Computed properties of MgMnSTe (P4/mmm)

This crystal was built from MgCdSTe (P4/mmm; itself made from MgCdS2 by substitution) by replacing Cd by Mn.

Structure relaxed by PBE in the program GPAW. Relaxed separately: the machine-learned potential PET-OMat-S.

Computing times, on virtual CPUs of a shared server
Method | k-points | One run
PBE (GPAW) | 10×10×7 | 2.1 min on 2 CPUs
PET-OMat-S | n/a | under 1 s on 1 CPU
One run is the wall time to compute the 4-atom cell from scratch, at fixed geometry with those k-points, plus any analysis of its bands, orbitals and charges, which differs between methods.

A machine-learned potential finds that this structure, once disturbed, distorts and gains at least 77 meV per atom. The density of states is a broadened average over interpolated bands, and can be 20% or more from the value at the Fermi level itself. The formation energy's elemental references include antiferromagnetic fcc Mn and the S8 molecule. The Fermi velocity is from interpolated bands, which at times puts it 10 to 20% too low. Bulk MgMnSTe was computed with parallel spins. At its relaxed geometry under PBE, the lower of two antiparallel starts ends about 105 meV per magnetic atom lower, so the moment, gap and stability given are not the ground state's.

Property | PBE | PET-OMat-S
Formation energy (eV/atom) | −0.513 | −0.550
Spin moment per atom (μB) | 1.23 | n/a
Volume per atom (Å³) | 22.03 | 22.16
Bulk modulus (GPa) | n/a | 59
Density of states at E_F (states/eV per atom) | 0.15 | n/a
Mean Fermi velocity (10⁵ m/s) | 3.4 | n/a

It has no band gap in PBE, and the states at the Fermi level are mainly Mn d.

At 0 K, PET-OMat-S finds it unstable, with imaginary vibration at the zone centre (down to 117i cm⁻¹).

data_MgMnSTe
_symmetry_space_group_name_H-M 'P4/mmm'
_symmetry_Int_Tables_number 123
_cell_length_a 4.003
_cell_length_b 4.003
_cell_length_c 5.5
_cell_angle_alpha 90
_cell_angle_beta 90
_cell_angle_gamma 90
loop_
_atom_site_label
_atom_site_fract_x
_atom_site_fract_y
_atom_site_fract_z
Mg1 0.5 0.5 0.5
S1 0.5 0.5 0
Mn1 0 0 0
Te1 0 0 0.5